Relaxed structures: Mn23C6

In Mn23C6 at 1.5 GPa, every C atom was replaced by B or Si. Each began in the structure of Mn23C6, and the atoms and the lattice relaxed at 1.5 GPa within its symmetry.

Mn23B6 (Fm-3m), at 1.5 GPa, spin-polarized, relaxed in PBEsol (doubtful):
{"group": "Fm-3m", "cell": {"a": 10.326}, "sites": [["B", "24e", 0, 0, 0.276], ["Mn", "4a", 0, 0, 0], ["Mn", "8c", 0.25, 0.25, 0.25], ["Mn", "32f", 0.1216, 0.1216, 0.3784], ["Mn", "48h", 0, 0.1716, 0.1716]]}

Mn23B6 (Fm-3m), at 1.5 GPa, spin-polarized, relaxed in r2SCAN (doubtful):
{"group": "Fm-3m", "cell": {"a": 10.575}, "sites": [["B", "24e", 0, 0, 0.2724], ["Mn", "4a", 0, 0, 0], ["Mn", "8c", 0.25, 0.25, 0.25], ["Mn", "32f", 0.1188, 0.1188, 0.3812], ["Mn", "48h", 0, 0.1723, 0.1723]]}

Mn23Si6 (Fm-3m), at 1.5 GPa, spin-polarized, relaxed in PBEsol:
{"group": "Fm-3m", "cell": {"a": 10.948}, "sites": [["Mn", "4a", 0, 0, 0], ["Mn", "8c", 0.25, 0.25, 0.25], ["Mn", "32f", 0.1356, 0.1356, 0.3644], ["Mn", "48h", 0, 0.1748, 0.1748], ["Si", "24e", 0, 0, 0.2896]]}

Mn23Si6 (Fm-3m), at 1.5 GPa, spin-polarized, relaxed in r2SCAN (doubtful):
{"group": "Fm-3m", "cell": {"a": 11.798}, "sites": [["Mn", "4a", 0, 0, 0], ["Mn", "8c", 0.25, 0.25, 0.25], ["Mn", "32f", 0.1242, 0.1242, 0.3758], ["Mn", "48h", 0, 0.1719, 0.1719], ["Si", "24e", 0, 0, 0.2753]]}
